Relaxed structures: Cu2GeS3

In Cu2GeS3, one Ge atom in 5 was replaced by Ru or Pd. All runs used one cell of 30 atoms, in which the atoms and the lattice relaxed.

Cu2GeS3 (started in Cm), relaxed in r2SCAN+D3(BJ)-ATM:
{"group": "Imm2", "cell": {"a": 3.729, "b": 11.061, "c": 5.258}, "sites": [["Cu", "4d", 0, 0.3335, 0.9999], ["Ge", "2a", 0, 0, 0.9695], ["S", "2b", 0, 0.5, 0.7413], ["S", "4d", 0, 0.168, 0.7439]]}

Cu2GeS3 (started in Cm), relaxed in HSE06:
{"group": "Imm2", "cell": {"a": 3.729, "b": 11.177, "c": 5.367}, "sites": [["Cu", "4d", 0, 0.1659, 0.0003], ["Ge", "2b", 0, 0.5, 0.0327], ["S", "2a", 0, 0, 0.2676], ["S", "4d", 0, 0.3343, 0.2504]]}

Cu2GeS3 (started in Cm), relaxed in HISS:
{"group": "Imm2", "cell": {"a": 3.695, "b": 11.138, "c": 5.368}, "sites": [["Cu", "4d", 0, 0.166, 0.0012], ["Ge", "2b", 0, 0.5, 0.0328], ["S", "2a", 0, 0, 0.2706], ["S", "4d", 0, 0.3354, 0.248]]}

Ru substituting for Ge in Cu2GeS3 (Cm), 1 in 5, relaxed in r2SCAN:
30
Lattice="-5.6168 -5.5344 2.6303 -5.6168 5.5344 2.6303 -7.4867 0 -5.2555" pbc="T T T"
S -9.309 0 -3.991
Cu -9.384 -1.829 -2.632
Cu -9.384 1.829 -2.632
S -11.246 -1.87 -1.351
S -7.491 -1.853 -1.357
S -11.246 1.87 -1.351
S -7.491 1.853 -1.357
S -14.962 -1.857 -1.348
S -14.962 1.857 -1.348
Ge -11.243 0 -0.163
Ge -7.499 0 -0.152
Ge -15 0 -0.119
Ge -3.704 0 -0.107
Cu -11.222 -3.726 -0.005
Cu -7.46 -3.658 0.025
Cu -11.222 3.726 -0.005
Cu -7.46 3.658 0.025
S -16.896 0 1.25
S -9.36 -3.689 1.278
S -5.608 -3.706 1.276
S -13.094 0 1.273
S -9.372 0 1.27
S -5.622 0 1.264
S -9.36 3.689 1.278
S -5.608 3.706 1.276
Cu -5.621 -1.879 2.578
Cu -5.621 1.879 2.578
Cu -9.37 -1.882 2.655
Cu -9.37 1.882 2.655
Ru -11.235 0 5.152

Ru substituting for Ge in Cu2GeS3 (Cm), 1 in 5, relaxed in PBEsol (doubtful: it relaxed to a cell whose proportions differ from the given one's by over 8%):
30
Lattice="-5.6061 -5.4952 2.5993 -5.6061 5.4952 2.5993 -7.4729 0 -5.1947" pbc="T T T"
S -5.685 0 -3.951
S -9.249 0 -3.93
Cu -9.361 -1.817 -2.593
Cu -9.361 1.817 -2.593
S -14.943 -1.867 -1.352
S -11.223 -1.881 -1.358
S -7.474 -1.861 -1.359
S -14.943 1.867 -1.352
S -11.223 1.881 -1.358
S -7.474 1.861 -1.359
Ge -11.224 0 -0.158
Ge -14.983 0 -0.106
Ge -7.486 0 -0.139
Ge -3.684 0 -0.09
Cu -11.2 -3.698 0.001
Cu -7.446 -3.636 0.019
Cu -7.446 3.636 0.019
Cu -11.2 3.698 0.001
S -9.339 -3.645 1.241
S -9.339 3.645 1.241
S -5.599 -3.665 1.256
S -13.069 0 1.282
S -9.361 0 1.282
S -5.61 0 1.274
S -5.599 3.665 1.256
Cu -9.354 -1.867 2.615
Cu -5.615 -1.856 2.561
Cu -9.354 1.867 2.615
Cu -5.615 1.856 2.561
Ru -11.211 0 5.083

Ru substituting for Ge in Cu2GeS3 (Cm), 1 in 5, relaxed in r2SCAN+D3(BJ)-ATM:
30
Lattice="-5.5906 -5.5123 2.6202 -5.5906 5.5123 2.6202 -7.4528 0 -5.2374" pbc="T T T"
S -9.265 0 -3.973
Cu -9.343 -1.823 -2.622
Cu -9.343 1.823 -2.622
S -7.458 -1.847 -1.355
S -7.458 1.847 -1.355
S -14.894 -1.852 -1.345
S -11.197 -1.865 -1.347
S -14.894 1.852 -1.345
S -11.197 1.865 -1.347
Ge -11.192 0 -0.163
Ge -7.466 0 -0.151
Ge -14.931 0 -0.118
Ge -3.685 0 -0.104
Cu -11.168 -3.711 -0.004
Cu -7.426 -3.643 0.019
Cu -7.426 3.643 0.019
Cu -11.168 3.711 -0.004
S -16.814 0 1.248
S -9.314 -3.672 1.272
S -5.582 -3.688 1.268
S -13.032 0 1.269
S -9.33 0 1.267
S -5.599 0 1.261
S -9.314 3.672 1.272
S -5.582 3.688 1.268
Cu -9.325 -1.874 2.641
Cu -5.596 -1.87 2.567
Cu -9.325 1.874 2.641
Cu -5.596 1.87 2.567
Ru -11.181 0 5.132

Ru substituting for Ge in Cu2GeS3 (Cm), 1 in 5, relaxed in HSE06:
30
Lattice="-5.5899 -5.5662 2.6741 -5.5899 5.5662 2.6741 -7.4524 0 -5.3464" pbc="T T T"
S -9.278 0 -4.098
Cu -9.339 -1.831 -2.677
Cu -9.339 1.831 -2.677
S -11.192 -1.858 -1.344
S -14.883 -1.849 -1.343
S -7.456 -1.845 -1.346
S -14.883 1.849 -1.343
S -7.456 1.845 -1.346
S -11.192 1.858 -1.344
Ge -14.922 0 -0.153
Ge -11.191 0 -0.184
Ge -7.46 0 -0.173
Ge -3.695 0 -0.137
Cu -11.172 -3.754 -0.009
Cu -7.444 -3.688 0.028
Cu -7.444 3.688 0.028
Cu -11.172 3.754 -0.009
S -16.801 0 1.232
S -13.041 0 1.248
S -9.325 0 1.242
S -5.59 0 1.244
S -5.585 -3.756 1.313
S -9.325 -3.725 1.337
S -9.325 3.725 1.337
S -5.585 3.756 1.313
Cu -5.588 -1.883 2.618
Cu -5.588 1.883 2.618
Cu -9.311 -1.877 2.704
Cu -9.311 1.877 2.704
Ru -11.182 0 5.216

Ru substituting for Ge in Cu2GeS3 (Cm), 1 in 5, relaxed in HISS:
30
Lattice="-5.5518 -5.55 2.6733 -5.5518 5.55 2.6733 -7.4022 0 -5.3462" pbc="T T T"
S -9.236 0 -4.112
Cu -9.275 -1.827 -2.681
Cu -9.275 1.827 -2.681
S -14.783 -1.83 -1.33
S -11.116 -1.837 -1.331
S -7.405 -1.826 -1.336
S -14.783 1.83 -1.33
S -11.116 1.837 -1.331
S -7.405 1.826 -1.336
Ge -14.81 0 -0.153
Ge -11.113 0 -0.18
Ge -7.412 0 -0.173
Ge -3.68 0 -0.14
Cu -11.094 -3.737 -0.013
Cu -7.398 -3.677 0.02
Cu -11.094 3.737 -0.013
Cu -7.398 3.677 0.02
S -16.663 0 1.22
S -12.948 0 1.231
S -9.261 0 1.223
S -5.559 0 1.225
S -9.261 -3.725 1.349
S -5.548 -3.745 1.318
S -9.261 3.725 1.349
S -5.548 3.745 1.318
Cu -5.551 -1.87 2.621
Cu -5.551 1.87 2.621
Cu -9.245 -1.87 2.697
Cu -9.245 1.87 2.697
Ru -11.103 0 5.21

Pd substituting for Ge in Cu2GeS3 (Cm), 1 in 5, relaxed in r2SCAN:
30
Lattice="-5.6262 -5.5226 2.6433 -5.6262 5.5226 2.6433 -7.501 0 -5.2853" pbc="T T T"
Pd -7.513 0 -5.25
S -9.516 0 -3.964
Cu -9.428 -1.855 -2.648
Cu -9.428 1.855 -2.648
S -11.293 -1.872 -1.353
S -14.999 -1.845 -1.367
S -7.509 -1.843 -1.405
S -14.999 1.845 -1.367
S -7.509 1.843 -1.405
S -11.293 1.872 -1.353
Ge -11.256 0 -0.166
Ge -7.528 0 -0.171
Ge -14.988 0 -0.113
Ge -3.733 0 -0.104
Cu -11.21 -3.705 -0.001
Cu -7.433 -3.625 0.002
Cu -7.433 3.625 0.002
Cu -11.21 3.705 -0.001
S -9.338 -3.676 1.283
S -5.615 -3.7 1.256
S -16.731 0 1.293
S -13.083 0 1.274
S -9.382 0 1.265
S -5.675 0 1.26
S -9.338 3.676 1.283
S -5.615 3.7 1.256
Cu -5.648 -1.903 2.567
Cu -5.648 1.903 2.567
Cu -9.412 -1.896 2.667
Cu -9.412 1.896 2.667

Pd substituting for Ge in Cu2GeS3 (Cm), 1 in 5, relaxed in PBEsol (doubtful: it relaxed to a cell whose proportions differ from the given one's by over 8%):
30
Lattice="-5.5939 -5.4908 2.6165 -5.5939 5.4908 2.6165 -7.4587 0 -5.2334" pbc="T T T"
Pd -7.47 0 -5.22
S -9.414 0 -3.914
Cu -9.369 -1.842 -2.618
Cu -9.369 1.842 -2.618
S -14.921 -1.857 -1.368
S -11.227 -1.884 -1.357
S -7.464 -1.852 -1.406
S -14.921 1.857 -1.368
S -11.227 1.884 -1.357
S -7.464 1.852 -1.406
Ge -11.192 0 -0.16
Ge -7.481 0 -0.16
Ge -14.915 0 -0.105
Ge -3.699 0 -0.099
Cu -11.148 -3.683 0.002
Cu -7.397 -3.61 -0.009
Cu -7.397 3.61 -0.009
Cu -11.148 3.683 0.002
S -5.585 -3.658 1.242
S -9.282 -3.636 1.249
S -9.282 3.636 1.249
S -5.585 3.658 1.242
S -16.685 0 1.291
S -13.016 0 1.294
S -9.332 0 1.291
S -5.629 0 1.278
Cu -9.356 -1.875 2.627
Cu -5.616 -1.876 2.556
Cu -9.356 1.875 2.627
Cu -5.616 1.876 2.556

Pd substituting for Ge in Cu2GeS3 (Cm), 1 in 5, relaxed in r2SCAN+D3(BJ)-ATM:
30
Lattice="-5.6039 -5.5021 2.6315 -5.6039 5.5021 2.6315 -7.4698 0 -5.2587" pbc="T T T"
Pd -7.482 0 -5.209
S -9.482 0 -3.941
Cu -9.388 -1.85 -2.634
Cu -9.388 1.85 -2.634
S -14.937 -1.84 -1.362
S -7.478 -1.839 -1.398
S -14.937 1.84 -1.362
S -7.478 1.839 -1.398
S -11.247 -1.867 -1.346
S -11.247 1.867 -1.346
Ge -11.209 0 -0.164
Ge -7.5 0 -0.169
Ge -14.922 0 -0.113
Ge -3.724 0 -0.106
Cu -11.166 -3.692 -0.001
Cu -7.403 -3.613 0.003
Cu -7.403 3.613 0.003
Cu -11.166 3.692 -0.001
S -9.301 -3.659 1.275
S -5.592 -3.687 1.257
S -16.662 0 1.288
S -13.029 0 1.274
S -9.345 0 1.265
S -5.653 0 1.256
S -9.301 3.659 1.275
S -5.592 3.687 1.257
Cu -5.624 -1.891 2.556
Cu -5.624 1.891 2.556
Cu -9.376 -1.888 2.654
Cu -9.376 1.888 2.654

Pd substituting for Ge in Cu2GeS3 (Cm), 1 in 5, relaxed in HSE06:
30
Lattice="-5.677 -5.5513 2.6513 -5.677 5.5513 2.6513 -7.5682 0 -5.3002" pbc="T T T"
Pd -7.566 0 -5.162
S -9.649 0 -4.059
Cu -9.504 -1.836 -2.674
Cu -9.504 1.836 -2.674
S -11.38 -1.85 -1.356
S -15.11 -1.836 -1.363
S -7.572 -1.841 -1.38
S -15.11 1.836 -1.363
S -7.572 1.841 -1.38
S -11.38 1.85 -1.356
Ge -15.054 0 -0.156
Ge -11.344 0 -0.184
Ge -7.61 0 -0.19
Ge -3.838 0 -0.145
Cu -11.323 -3.743 -0.033
Cu -11.323 3.743 -0.033
Cu -7.507 -3.638 0.056
Cu -7.507 3.638 0.056
S -16.824 0 1.225
S -13.18 0 1.238
S -9.466 0 1.219
S -5.745 0 1.222
S -5.67 -3.783 1.32
S -9.466 -3.701 1.311
S -9.466 3.701 1.311
S -5.67 3.783 1.32
Cu -5.687 -1.907 2.56
Cu -5.687 1.907 2.56
Cu -9.507 -1.902 2.724
Cu -9.507 1.902 2.724

Pd substituting for Ge in Cu2GeS3 (Cm), 1 in 5, relaxed in HISS:
30
Lattice="-5.6521 -5.53 2.6431 -5.6521 5.53 2.6431 -7.5335 0 -5.2804" pbc="T T T"
Pd -7.529 0 -5.087
S -9.631 0 -4.073
Cu -9.45 -1.823 -2.676
Cu -9.45 1.823 -2.676
S -15.034 -1.82 -1.355
S -7.536 -1.829 -1.36
S -15.034 1.82 -1.355
S -7.536 1.829 -1.36
S -11.319 -1.829 -1.349
S -11.319 1.829 -1.349
Ge -14.961 0 -0.169
Ge -11.286 0 -0.185
Ge -7.579 0 -0.19
Ge -3.848 0 -0.16
Cu -11.28 -3.73 -0.047
Cu -11.28 3.73 -0.047
Cu -7.484 -3.628 0.074
Cu -7.484 3.628 0.074
S -16.721 0 1.199
S -13.112 0 1.215
S -9.424 0 1.196
S -5.726 0 1.2
S -5.649 -3.792 1.341
S -9.442 -3.689 1.319
S -9.442 3.689 1.319
S -5.649 3.792 1.341
Cu -5.654 -1.899 2.55
Cu -5.654 1.899 2.55
Cu -9.469 -1.887 2.73
Cu -9.469 1.887 2.73
